Relaxed structures: HgFeC4N4S4

In HgFeC4N4S4, every Fe atom was replaced by V, Ni or Ga. Each began in the structure of HgFeC4N4S4, and the atoms and the lattice relaxed within its symmetry.

HgFeC4N4S4 (I-4), spin-polarized, relaxed in r2SCAN (VASP):
{"group": "I-4", "cell": {"a": 11.263, "c": 4.388}, "sites": [["C", "8g", 0.0761, 0.274, 0.1166], ["Fe", "2d", 0, 0.5, 0.75], ["Hg", "2a", 0, 0, 0], ["N", "8g", 0.0451, 0.3594, 0.9853], ["S", "8g", 0.1215, 0.1577, 0.303]]}

HgFeC4N4S4 (I-4), spin-polarized, relaxed in PBEsol (VASP):
{"group": "I-4", "cell": {"a": 11.072, "c": 4.655}, "sites": [["C", "8g", 0.0711, 0.2773, 0.1133], ["Fe", "2d", 0, 0.5, 0.75], ["Hg", "2a", 0, 0, 0], ["N", "8g", 0.0439, 0.3637, 0.9791], ["S", "8g", 0.1113, 0.1601, 0.3021]]}

HgVC4N4S4 (I-4), spin-polarized, relaxed in PBEsol (VASP):
{"group": "I-4", "cell": {"a": 11.822, "c": 4.764}, "sites": [["C", "8g", 0.0808, 0.3063, 0.1188], ["Hg", "2a", 0, 0, 0], ["N", "8g", 0.0495, 0.3829, 0.97], ["S", "8g", 0.1202, 0.2051, 0.3089], ["V", "2d", 0, 0.5, 0.75]]}

HgNiC4N4S4 (I-4), spin-polarized, relaxed in PBEsol (VASP):
{"group": "I-4", "cell": {"a": 10.7, "c": 5.24}, "sites": [["C", "8g", 0.0582, 0.2854, 0.112], ["Hg", "2a", 0, 0, 0], ["N", "8g", 0.0347, 0.3717, 0.9808], ["Ni", "2d", 0, 0.5, 0.75], ["S", "8g", 0.0941, 0.167, 0.2944]]}

HgGaC4N4S4 (I-4), relaxed in PBEsol (VASP):
{"group": "I-4", "cell": {"a": 11.132, "c": 4.878}, "sites": [["C", "8g", 0.0693, 0.2928, 0.1235], ["Ga", "2d", 0, 0.5, 0.75], ["Hg", "2a", 0, 0, 0], ["N", "8g", 0.0446, 0.3716, 0.9697], ["S", "8g", 0.1026, 0.185, 0.326]]}
